Relaxed structures: Ge2ZrTiO6

The crystal structure of Ge2ZrTiO6 was changed from Pmm2 to P4mm or R3m. The composition was held, and the atoms and the lattice relaxed within each structure's symmetry.

Ge2ZrTiO6 (Pmm2), unstable to distortion according to a learned potential, relaxed in PBEsol (GPAW):
{"group": "Pmm2", "cell": {"a": 3.85, "b": 7.643, "c": 4.421}, "sites": [["Ge", "2g", 0, 0.2572, 0.1962], ["O", "1a", 0, 0, 0.451], ["O", "1b", 0, 0.5, 0.4548], ["O", "1c", 0.5, 0, 0.0223], ["O", "1d", 0.5, 0.5, 0.9736], ["O", "2h", 0.5, 0.2598, 0.4511], ["Ti", "1d", 0.5, 0.5, 0.5869], ["Zr", "1c", 0.5, 0, 0.5972]]}
